Crystal record: PdTeSe4 (P2/m)

This crystal was derived from PdTe5 (P2/m) by replacing 80% of the Te by Se in an ordered pattern.

Our DFT code relaxed the cell in r2SCAN, with our DFT code's soft PAW datasets, plane waves to 500 eV, Gaussian smearing of 0.1 eV. A copy was also relaxed with the hybrid HSE06 (our DFT code), PBEsol (our DFT code) and the machine-learned potential PET-OMAD-S.

Computing times, on virtual CPUs of a shared AMD EPYC server
Method | k-points | One run
r2SCAN (our DFT code) | 7×9×5 | 91 s on 1 CPU
PBEsol (our DFT code) | 7×9×5 | 48 s on 1 CPU
SCAN (VASP) | 7×9×5 | not given
v2-sregTM (VASP) | 7×9×5 | not given
HSE06 (our DFT code) | 6×7×4 | 68 s on 4 CPUs
PET-OMAD-S | n/a | under 1 s on 1 CPU
PBEsol+DMFT (w2dynamics) | 10×8×4 | not given
One run is the wall time to compute the 6-atom cell from scratch, at fixed geometry with those k-points, plus any analysis of its bands, orbitals and charges, which differs between methods. DMFT's k-points and times are for primitive cells, which can have fewer atoms, and one run covers its bands and all the iterations of its loop.

HSE06 tends to make a metal's bands too wide and its moments too large, so a GGA is often nearer to measurement. The density of states is a broadened average over interpolated bands, and can be 20% or more from the value at the Fermi level itself.

Formation energy (eV/atom): r2SCAN gives −0.134, HSE06 gives −0.103, PBEsol gives −0.174, PET-OMAD-S gives −0.158
Volume per atom (Å³): r2SCAN gives 24.05, HSE06 gives 23.59, PBEsol gives 22.39, PET-OMAD-S gives 22.19
Bulk modulus (GPa): PBEsol gives 50, PET-OMAD-S gives 29
Density of states within 0.4 eV of E_F (states/eV per atom): r2SCAN gives 0.39, HSE06 gives 0.25, PBEsol gives 0.38
Shear modulus (GPa): PBEsol gives 21, PET-OMAD-S gives 17
Debye temperature from elasticity (K): PBEsol gives 209, PET-OMAD-S gives 183

It has no band gap in r2SCAN, and the states at the Fermi level are mainly Se p. It has none in HSE06 either. Dynamical mean-field theory (PBEsol+DMFT in w2dynamics; U = 5.1 eV and J = 0.7 eV on Pd d; a static U of 3 eV on Se p and 2 eV on Te p) describes the paramagnet at 600 K. Such results depend on U and J, and some true Mott insulators stay metals. The paramagnet is a Fermi liquid. It has a mass enhancement of 1.0 and no large unscreened d moment.

At 0 K, r2SCAN finds no imaginary vibration at the zone centre.

The crystal is monoclinic (P2/m). Its primitive cell in POSCAR format:
PdTeSe4
1.0
4.7605 0 -0.0524
0 3.8548 0
-0.1429 0 7.8642
Pd Te Se
1 1 4
Direct
0 0 0
0 0.5 0.5
0.2454 0 0.2927
0.7546 0 0.7073
0.308 0.5 0.8983
0.692 0.5 0.1017